Crystal record: Ba4AgAu2Bi (R-3m)

Ba4AgAu2Bi was modelled from Ca4Ag3Bi (R-3m) by replacing 66.7% of the Ag by Au in an ordered pattern, then replacing Ca by Ba.

Method
Structure relaxed by r2SCAN in our DFT code. Relaxed separately: the hybrid HSE06 (our DFT code), PBEsol (our DFT code) and the machine-learned potential PET-OMat-S.

Computing times, on virtual CPUs of a shared AMD EPYC server
Method | k-points | One run
r2SCAN (our DFT code) | 9×9×9 | 2.2 min on 1 CPU
r2SCAN (VASP) | 9×9×9 | not given
PBEsol (our DFT code) | 9×9×9 | 97 s on 1 CPU
r2SCAN+SOC (our DFT code) | 9×9×9 | 3.4 min on 4 CPUs
HSE06 (our DFT code) | 7×7×7 | 1.8 min on 16 CPUs
PET-OMat-S | n/a | under 1 s on 1 CPU
One run is the wall time to compute the 8-atom cell from scratch, at fixed geometry with those k-points, plus any analysis of its bands, orbitals and charges, which differs between methods.

HSE06 tends to make a metal's bands too wide and its moments too large, so a GGA is often nearer to measurement. The density of states is a broadened average over interpolated bands, and can be 20% or more from the value at the Fermi level itself.

Structure
data_Ba4AgAu2Bi
_symmetry_space_group_name_H-M 'R-3m'
_symmetry_Int_Tables_number 166
_cell_length_a 5.686
_cell_length_b 5.686
_cell_length_c 30.431
_cell_angle_alpha 90
_cell_angle_beta 90
_cell_angle_gamma 120
loop_
_atom_site_label
_atom_site_fract_x
_atom_site_fract_y
_atom_site_fract_z
Ba1 0 0 0.1203
Ba2 0 0 0.3749
Ag1 0 0 0
Au1 0 0 0.2663
Bi1 0 0 0.5

Stability
At 0 K, PET-OMat-S finds no imaginary vibration in a supercell of 32 atoms.

Properties
Property | Method and value
Formation energy (eV/atom) | r2SCAN gives −0.746, HSE06 gives −0.684, PBEsol gives −0.623, PET-OMat-S gives −0.650
Volume per atom (Å³) | r2SCAN gives 35.50, HSE06 gives 36.10, PBEsol gives 32.89, PET-OMat-S gives 36.17
Bulk modulus (GPa) | PET-OMat-S gives 24
Density of states at E_F (states/eV per atom) | r2SCAN gives 0.60, HSE06 gives 0.46, PBEsol gives 0.62

It has no band gap in r2SCAN. It has none in HSE06 either.